Relaxed structures from a DFT study of Ca on In's site in InP (F-43m)

They can include metastable forms, forms that only their symmetry keeps from distorting, and reference structures, such as a clean host or a free molecule. Many lattices were held, and may come from another functional.

A supercell with the defect (1 Ca, 31 In and 32 P atoms, charge -1), relaxed in r2SCAN:
64
Lattice="0 11.8937 0 -11.8937 0 0 0 0 11.8937" pbc="T T T"
In -8.9 2.986 0.031
In -11.892 5.942 0.002
In -5.944 5.941 0.002
In -2.989 8.898 0.031
Ca -11.892 11.89 0
In -5.945 11.889 0.001
P -4.452 1.482 1.489
P -1.485 4.449 1.489
P -7.411 4.475 1.496
P -10.405 7.436 1.488
P -4.478 7.408 1.496
P -7.439 10.402 1.488
P -10.321 1.567 1.572
P -1.569 10.318 1.573
In -8.901 0.025 2.992
In -11.863 2.985 2.993
In -5.941 2.966 2.973
In -8.922 5.947 2.971
In -2.968 5.938 2.972
In -5.95 8.918 2.971
In -0.028 8.898 2.992
In -2.989 11.86 2.993
P -7.411 1.489 4.482
P -1.485 1.482 4.456
P -10.397 4.475 4.482
P -4.458 4.455 4.461
P -7.433 7.429 4.461
P -1.492 7.409 4.482
P -10.405 10.402 4.455
P -4.479 10.394 4.481
In -2.969 2.965 5.944
In -11.891 5.941 5.948
In -5.945 5.943 5.948
In -8.922 8.918 5.943
In -11.892 11.889 5.949
In -5.945 11.887 5.948
In -8.921 2.965 5.953
In -2.968 8.919 5.953
P -10.405 1.482 7.442
P -4.479 1.489 7.415
P -7.432 4.455 7.435
P -1.493 4.475 7.415
P -10.397 7.408 7.415
P -4.458 7.43 7.436
P -7.412 10.393 7.415
P -1.485 10.402 7.442
In -2.989 0.025 8.905
In -5.949 2.965 8.925
In -0.027 2.986 8.904
In -8.921 5.938 8.925
In -2.968 5.946 8.925
In -11.862 8.897 8.904
In -5.941 8.919 8.925
In -8.901 11.859 8.904
P -1.57 1.567 10.324
P -10.321 10.318 10.324
P -7.438 1.482 10.408
P -10.405 4.449 10.408
P -4.478 4.475 10.401
P -7.411 7.408 10.401
P -1.485 7.435 10.409
P -4.451 10.402 10.408
In -2.989 2.986 11.867
In -8.901 8.898 11.865

A supercell with the defect (1 Ca, 107 In and 108 P atoms, charge -1), relaxed in r2SCAN:
216
Lattice="0 17.8406 0 -17.8406 0 0 0 0 17.8406" pbc="T T T"
In -11.908 0 0.001
In -5.932 0 0
In -14.844 2.997 0.035
In -8.921 2.972 0.001
In -0.001 5.932 0.001
In -5.966 5.966 0.003
In -14.869 8.92 0
In -8.92 8.921 0
In -2.972 8.92 0
In -11.874 11.874 0.003
In 0 11.908 0
In -2.995 14.845 0.034
In -8.92 14.869 0
P -10.41 1.486 1.486
P -4.45 1.488 1.488
P -1.488 4.45 1.488
P -13.345 4.496 1.491
P -7.435 4.461 1.489
P -16.355 7.43 1.486
P -10.397 7.444 1.493
P -4.461 7.435 1.489
P -13.38 10.405 1.489
P -7.443 10.398 1.493
P -1.486 10.41 1.485
P -4.494 13.347 1.491
P -16.352 13.391 1.488
P -10.405 13.38 1.489
P -13.391 16.353 1.488
P -7.431 16.355 1.485
P -16.263 1.578 1.579
P -1.576 16.265 1.576
In -14.844 0.034 2.997
In -8.92 0 2.972
In -17.807 2.996 2.997
In -11.892 2.977 2.977
In -5.94 2.967 2.967
In -14.864 5.949 2.977
In -8.918 5.946 2.977
In -2.967 5.94 2.967
In -11.894 8.922 2.977
In -5.946 8.919 2.976
In 0 8.921 2.972
In -14.874 11.901 2.967
In -8.922 11.895 2.976
In -2.976 11.893 2.976
In -0.034 14.845 2.995
In -11.901 14.874 2.967
In -5.948 14.865 2.976
In -2.996 17.807 2.996
P -13.346 1.491 4.495
P -7.435 1.489 4.461
P -1.488 1.488 4.45
P -16.349 4.495 4.495
P -10.404 4.464 4.464
P -4.458 4.459 4.459
P -13.377 7.437 4.464
P -7.433 7.433 4.463
P -1.489 7.436 4.461
P -16.351 10.405 4.461
P -10.407 10.408 4.463
P -4.463 10.405 4.463
P -1.491 13.347 4.494
P -13.382 13.382 4.458
P -7.436 13.377 4.463
P -4.494 16.35 4.494
P -16.352 16.353 4.45
P -10.405 16.351 4.461
In 0 0 5.932
In -14.864 2.977 5.949
In -8.918 2.977 5.946
In -2.967 2.967 5.94
In -11.893 5.948 5.948
In -5.944 5.944 5.944
In -14.864 8.922 5.946
In -8.92 8.92 5.947
In -2.976 8.919 5.946
In -11.897 11.897 5.944
In -5.948 11.893 5.948
In -14.874 14.874 5.94
In -8.922 14.864 5.946
In -2.976 14.864 5.948
In -5.966 0.003 5.966
In -0.003 5.966 5.966
In -17.838 11.875 5.966
In -11.874 17.838 5.966
P -16.355 1.486 7.431
P -10.398 1.494 7.443
P -4.461 1.489 7.435
P -13.377 4.464 7.437
P -7.433 4.463 7.433
P -1.489 4.461 7.436
P -16.347 7.443 7.443
P -10.406 7.435 7.435
P -4.463 7.433 7.433
P -13.377 10.408 7.433
P -7.434 10.406 7.434
P -1.493 10.398 7.443
P -16.351 13.38 7.435
P -10.407 13.378 7.433
P -4.463 13.377 7.436
P -7.443 16.348 7.443
P -13.38 16.351 7.435
P -1.486 16.355 7.43
In -14.869 0 8.921
In -8.92 0 8.92
In -2.972 0 8.92
In -11.895 2.976 8.923
In -5.946 2.977 8.918
In 0 2.971 8.921
In -14.864 5.946 8.923
In -8.921 5.947 8.921
In -2.977 5.946 8.919
In -11.894 8.92 8.921
In -5.947 8.921 8.92
In 0 8.921 8.92
In -14.864 11.894 8.918
In -8.92 11.894 8.92
In -2.976 11.895 8.922
In -11.894 14.864 8.918
In -5.946 14.864 8.922
In 0 14.869 8.92
P -13.381 1.489 10.406
P -7.443 1.494 10.398
P -1.486 1.486 10.41
P -16.351 4.46 10.406
P -10.408 4.463 10.408
P -4.464 4.464 10.404
P -13.378 7.433 10.408
P -7.435 7.435 10.406
P -1.493 7.443 10.397
P -16.347 10.397 10.397
P -10.406 10.406 10.406
P -4.463 10.408 10.407
P -13.377 13.377 10.404
P -7.433 13.378 10.407
P -1.489 13.38 10.405
P -10.397 16.347 10.397
P -16.355 16.355 10.41
P -4.461 16.351 10.405
In -11.874 0.003 11.874
In 0 -0.001 11.908
In -14.875 2.966 11.902
In -8.923 2.976 11.895
In -2.977 2.977 11.892
In -11.898 5.943 11.898
In -5.948 5.948 11.893
In -17.838 5.966 11.874
In -14.864 8.918 11.895
In -8.921 8.92 11.894
In -2.977 8.922 11.894
In -11.893 11.892 11.893
In -5.943 11.897 11.897
In -0.003 11.874 11.874
In -14.864 14.863 11.892
In -8.918 14.864 11.894
In -2.967 14.874 11.901
In -5.966 17.838 11.874
P -4.495 1.491 13.346
P -1.491 4.495 13.345
P -16.349 13.345 13.346
P -13.345 16.349 13.345
P -16.353 1.487 13.391
P -10.406 1.489 13.38
P -13.383 4.458 13.383
P -7.437 4.464 13.377
P -16.351 7.435 13.381
P -10.408 7.433 13.378
P -4.464 7.437 13.377
P -13.377 10.404 13.377
P -7.433 10.408 13.377
P -1.489 10.405 13.38
P -10.404 13.377 13.377
P -4.458 13.382 13.382
P -7.435 16.351 13.38
P -1.488 16.352 13.391
In -2.997 0.034 14.844
In -0.035 2.997 14.844
In -17.807 14.844 14.844
In -14.844 17.806 14.844
In -8.921 0 14.869
In -11.901 2.966 14.875
In -5.949 2.977 14.864
In -14.875 5.939 14.875
In -8.923 5.946 14.864
In -2.977 5.949 14.864
In -11.895 8.918 14.864
In -5.946 8.922 14.864
In -0.001 8.92 14.869
In -14.864 11.891 14.864
In -8.918 11.894 14.864
In -2.967 11.901 14.874
In -11.892 14.863 14.864
In -5.94 14.874 14.874
P -1.579 1.578 16.263
P -4.495 4.495 16.349
P -7.443 7.443 16.347
P -10.398 10.397 16.347
P -13.346 13.345 16.349
P -16.263 16.262 16.263
P -13.391 1.487 16.353
P -7.431 1.486 16.355
P -16.353 4.449 16.354
P -10.406 4.46 16.352
P -13.381 7.435 16.351
P -1.486 7.43 16.355
P -16.355 10.41 16.355
P -4.461 10.405 16.351
P -7.435 13.38 16.351
P -1.488 13.391 16.352
P -10.41 16.355 16.355
P -4.45 16.353 16.352
Ca -17.838 0.003 17.838
In -2.997 2.997 17.807
In -11.874 5.966 17.838
In -5.966 11.875 17.838
In -14.844 14.844 17.807

A supercell with the defect (1 Ca, 31 In and 32 P atoms, charge -1), relaxed in HSE06 with r2SCAN's correction to the forces for the k-mesh:
64
Lattice="0 11.8446 0 -11.8446 0 0 0 0 11.8446" pbc="T T T"
In -5.923 -0.001 0.001
In -8.865 2.979 0.028
In -5.923 5.921 0.002
In -0.001 5.921 0.001
In -2.981 8.864 0.03
Ca -0.004 11.842 0.002
P -4.435 1.482 1.48
P -1.48 4.436 1.481
P -7.382 4.463 1.488
P -10.363 7.411 1.479
P -4.461 7.383 1.488
P -7.408 10.365 1.479
P -10.275 1.57 1.566
P -1.57 10.275 1.57
In -8.866 0.029 2.98
In -11.816 2.978 2.98
In -5.919 2.958 2.96
In -8.888 5.926 2.958
In -2.958 5.918 2.96
In -5.928 8.886 2.958
In -0.03 8.864 2.981
In -2.981 11.816 2.981
P -1.48 1.482 4.435
P -4.441 4.443 4.441
P -7.403 7.404 4.44
P -10.363 10.365 4.434
P -7.382 1.489 4.462
P -10.355 4.463 4.461
P -1.487 7.383 4.462
P -4.462 10.356 4.461
In -0.001 -0.001 5.924
In -8.887 2.958 5.927
In -2.96 2.957 5.919
In -5.923 5.922 5.923
In -0.001 5.92 5.923
In -8.888 8.885 5.918
In -2.959 8.886 5.928
In -5.924 11.842 5.924
P -10.362 1.482 7.408
P -4.462 1.489 7.381
P -7.402 4.443 7.402
P -1.488 4.463 7.382
P -10.355 7.383 7.381
P -4.441 7.405 7.403
P -7.382 10.356 7.382
P -1.48 10.365 7.409
In -2.98 0.028 8.866
In -5.927 2.958 8.887
In -0.029 2.979 8.866
In -8.887 5.918 8.888
In -2.959 5.926 8.888
In -11.816 8.864 8.866
In -5.919 8.886 8.888
In -8.865 11.816 8.865
P -1.568 1.571 10.274
P -10.274 10.278 10.274
P -7.407 1.482 10.362
P -10.362 4.437 10.363
P -4.461 4.463 10.355
P -7.381 7.383 10.356
P -1.48 7.411 10.363
P -4.434 10.365 10.363
In -2.98 2.979 11.817
In -8.866 8.865 11.816

A supercell with the defect (1 Ca, 31 In and 32 P atoms, charge -1), relaxed in PBEsol with r2SCAN's correction to the forces for the k-mesh:
64
Lattice="0 11.8636 0 -11.8636 0 0 0 0 11.8636" pbc="T T T"
In -5.932 0 0
In -8.881 2.981 0.032
In -5.931 5.932 0
In -0.001 5.931 0
In -2.982 8.881 0.031
P -4.441 1.484 1.483
P -1.482 4.443 1.482
P -7.393 4.47 1.489
P -10.38 7.424 1.482
P -4.466 7.397 1.49
P -7.422 10.383 1.481
P -10.304 1.561 1.561
P -1.556 10.308 1.556
In -8.882 0.028 2.984
In -11.836 2.982 2.985
In -5.929 2.962 2.964
In -8.903 5.936 2.962
In -2.963 5.927 2.963
In -5.938 8.901 2.962
In -0.031 8.881 2.982
In -2.982 11.833 2.983
P -1.483 1.484 4.441
P -4.447 4.45 4.447
P -7.415 7.416 4.447
P -10.38 10.381 4.44
P -7.395 1.492 4.468
P -10.371 4.469 4.467
P -1.49 7.398 4.467
P -4.467 10.373 4.466
In -5.932 -0.001 5.932
In 0 -0.001 5.932
In -8.904 2.96 5.939
In -2.964 2.962 5.93
In -5.933 5.931 5.933
In 0 5.932 5.932
In -8.902 8.9 5.928
In -2.963 8.901 5.938
P -10.381 1.483 7.423
P -4.468 1.492 7.395
P -7.414 4.449 7.415
P -1.489 4.47 7.394
P -10.371 7.395 7.395
P -4.447 7.416 7.414
P -7.393 10.374 7.393
P -1.481 10.382 7.422
In -2.984 0.028 8.882
In -5.939 2.96 8.903
In -0.032 2.981 8.882
In -8.903 5.924 8.904
In -2.963 5.935 8.902
In -11.836 8.878 8.881
In -5.928 8.9 8.902
In -8.881 11.831 8.881
P -1.562 1.562 10.304
P -10.303 10.303 10.303
P -7.423 1.483 10.38
P -10.38 4.44 10.381
P -4.468 4.469 10.371
P -7.395 7.396 10.372
P -1.483 7.423 10.38
P -4.44 10.381 10.38
In -2.985 2.983 11.838
In -8.882 8.88 11.835
Ca -11.861 0.004 11.86
